CdFe4O7 (C2/c)

The starting structure is that of CdAl4O7 (C2/c), with Al replaced by Fe.

Method
VASP relaxed the atoms and the lattice in PBE+U, with PBE PAW potentials (O, Fe_pv, Cd), a 520 eV cutoff, Gaussian smearing of 0.05 eV, U = 5.3 eV on Fe d and 3×3×4 k-points along the computed cell's own vectors. r2SCAN was run once at that geometry, with no U, from the same starting spins. The spins are collinear and spin–orbit coupling is left out, so no moment has an orbital part. An atom's moment is the part within a sphere round it, so the atoms' moments needn't add up to the cell's. In a test, such moments on V to Ni lay typically 0.2 to 0.4 μB from measured ordered moments. In a test, a search of spin orders like the one below ended with antiparallel spins for three in four known antiferromagnets, and with parallel ones for seven in eight ferromagnets.

Computing times, on virtual CPUs of a shared Intel Xeon server
Method | k-points | Work | Runs | Total CPU time
PBE+U (VASP) | 3×3×4 | 1 cell of 24 atoms, relaxed | 10 | 5.1 h
r2SCAN (VASP) | 3×3×4 | 1 cell of 24 atoms, fixed geometry | 1 | 96 min
A total includes any relaxation, mostly from another method's geometry, and further runs for band edges, spin states, other properties or references, whose cells and meshes can differ.

The PBE+U formation energy is against the pure elements, each relaxed by the same method but with no U on Fe. It includes the fitted corrections of Wang et al. (2021) that the Materials Project uses: −0.687 eV for each O and −2.256 eV for each Fe. In a test on known compounds, such values lay typically 0.05 eV per atom from measured enthalpies, and over 0.18 in one case of ten. It doesn't show whether the crystal is stable against other compounds.

Structure
The crystal is monoclinic (C2/c). Its 24-atom cell in POSCAR format:
CdFe4O7
1.0
6.7662 -4.73 -0.097
6.7662 4.73 -0.097
-1.6326 0 5.4129
O Fe Cd
14 8 2
Direct
0.4616 0.5384 0.25
0.5384 0.4616 0.75
0.0414 0.1803 0.6117
0.8197 0.9586 0.8883
0.9586 0.8197 0.3883
0.1803 0.0414 0.1117
0.863 0.3547 0.1318
0.6453 0.137 0.3682
0.137 0.6453 0.8682
0.3547 0.863 0.6318
0.7521 0.6399 0.539
0.3601 0.2479 0.961
0.2479 0.3601 0.461
0.6399 0.7521 0.039
0.0705 0.2407 0.3286
0.7593 0.9295 0.1714
0.9295 0.7593 0.6714
0.2407 0.0705 0.8286
0.6765 0.5558 0.1938
0.4442 0.3235 0.3062
0.3235 0.4442 0.8062
0.5558 0.6765 0.6938
0.2033 0.7967 0.25
0.7967 0.2033 0.75

Spin moments in μB, in the same order of atoms:
PBE+U: 0.00 0.00 0.00 0.00 0.00 0.00 −0.02 0.02 −0.02 0.02 0.07 −0.07 0.07 −0.07 4.17 −4.17 4.17 −4.17 −4.20 4.20 −4.20 4.20 0.00 0.00
r2SCAN: 0.00 0.00 0.00 0.00 0.00 0.00 −0.02 0.02 −0.02 0.02 0.09 −0.09 0.09 −0.09 3.90 −3.90 3.90 −3.90 −3.96 3.96 −3.96 3.96 0.00 0.00

Results
Property | Method and value
Net spin moment of the 24-atom cell | PBE+U gives 0.00 μB, r2SCAN gives 0.00 μB
Formation energy | PBE+U gives −1.606 eV/atom
Volume | PBE+U gives 14.37 Å³ per atom

In PBE+U the state given has antiparallel spins that cancel, and a gap at the computed k-points. Its spins started with sizes of 5 μB on Fe. The crystal was first relaxed from a start with parallel spins, and two other patterns of signs were then tried at that geometry. The lower lay 193 meV per atom of Fe below the first state, so it was relaxed in its turn and is the one given. The first had parallel spins, with a net moment of 40.00 μB for this cell. An order that wasn't tried may lie lower. The relaxation kept the symmetry of the atoms and their starting spins. Any distortions of under 0.02 Å were then averaged out.